Relaxed structures: MoInO4

In MoInO4, every Mo atom was replaced by Cr or W. Each began in the structure of MoInO4, and the atoms and the lattice relaxed within its symmetry.

MoInO4 (P-3m1), unstable to distortion according to a learned potential, relaxed in PBEsol (VASP):
{"group": "P-3m1", "cell": {"a": 5.854, "c": 7.249}, "sites": [["In", "1a", 0, 0, 0], ["In", "1b", 0, 0, 0.5], ["Mo", "2d", "1/3", "2/3", 0.2433], ["O", "2d", "1/3", "2/3", 0.0057], ["O", "6i", 0.166, 0.332, 0.3194]]}

MoInO4 (P-3m1), unstable to distortion according to a learned potential, relaxed in r2SCAN (VASP):
{"group": "P-3m1", "cell": {"a": 5.867, "c": 7.298}, "sites": [["In", "1a", 0, 0, 0], ["In", "1b", 0, 0, 0.5], ["Mo", "2d", "1/3", "2/3", 0.2453], ["O", "2d", "1/3", "2/3", 0.0092], ["O", "6i", 0.1664, 0.3329, 0.3215]]}

CrInO4 (P-3m1), unstable to distortion according to a learned potential, relaxed in PBEsol (VASP):
{"group": "P-3m1", "cell": {"a": 5.589, "c": 7.126}, "sites": [["Cr", "2d", "1/3", "2/3", 0.2393], ["In", "1a", 0, 0, 0], ["In", "1b", 0, 0, 0.5], ["O", "2d", "1/3", "2/3", 0.014], ["O", "6i", 0.1696, 0.3391, 0.31]]}

CrInO4 (P-3m1), unstable to distortion according to a learned potential, relaxed in r2SCAN (VASP):
{"group": "P-3m1", "cell": {"a": 5.609, "c": 7.103}, "sites": [["Cr", "2d", "1/3", "2/3", 0.2384], ["In", "1a", 0, 0, 0], ["In", "1b", 0, 0, 0.5], ["O", "2d", "1/3", "2/3", 0.0107], ["O", "6i", 0.169, 0.338, 0.309]]}

WInO4 (P-3m1), unstable to distortion according to a learned potential, relaxed in PBEsol (VASP):
{"group": "P-3m1", "cell": {"a": 5.883, "c": 7.275}, "sites": [["In", "1a", 0, 0, 0], ["In", "1b", 0, 0, 0.5], ["O", "2d", "1/3", "2/3", 0.0035], ["O", "6i", 0.1654, 0.3308, 0.321], ["W", "2d", "1/3", "2/3", 0.2441]]}

WInO4 (P-3m1), unstable to distortion according to a learned potential, relaxed in r2SCAN (VASP):
{"group": "P-3m1", "cell": {"a": 5.892, "c": 7.323}, "sites": [["In", "1a", 0, 0, 0], ["In", "1b", 0, 0, 0.5], ["O", "2d", "1/3", "2/3", 0.0073], ["O", "6i", 0.1659, 0.3319, 0.323], ["W", "2d", "1/3", "2/3", 0.246]]}

CrInO4 (P-3m1), held on the lattice of MoInO4, relaxed in HSE06 (VASP):
{"group": "P-3m1", "cell": {"a": 5.863, "c": 7.539}, "sites": [["Cr", "2d", "1/3", "2/3", 0.273], ["In", "1a", 0, 0, 0], ["In", "1b", 0, 0, 0.5], ["O", "2d", "1/3", "2/3", 0.063], ["O", "6i", 0.1774, 0.3548, 0.338]]}

CrInO4 (P-3m1), held on the lattice of MoInO4, relaxed in PBEsol (VASP):
{"group": "P-3m1", "cell": {"a": 5.854, "c": 7.25}, "sites": [["Cr", "2d", "1/3", "2/3", 0.2603], ["In", "1a", 0, 0, 0], ["In", "1b", 0, 0, 0.5], ["O", "2d", "1/3", "2/3", 0.0395], ["O", "6i", 0.1752, 0.3504, 0.3278]]}

CrInO4 (P-3m1), held on the lattice of MoInO4, relaxed in r2SCAN (VASP):
{"group": "P-3m1", "cell": {"a": 5.866, "c": 7.298}, "sites": [["Cr", "2d", "1/3", "2/3", 0.2611], ["In", "1a", 0, 0, 0], ["In", "1b", 0, 0, 0.5], ["O", "2d", "1/3", "2/3", 0.04], ["O", "6i", 0.1747, 0.3494, 0.3283]]}
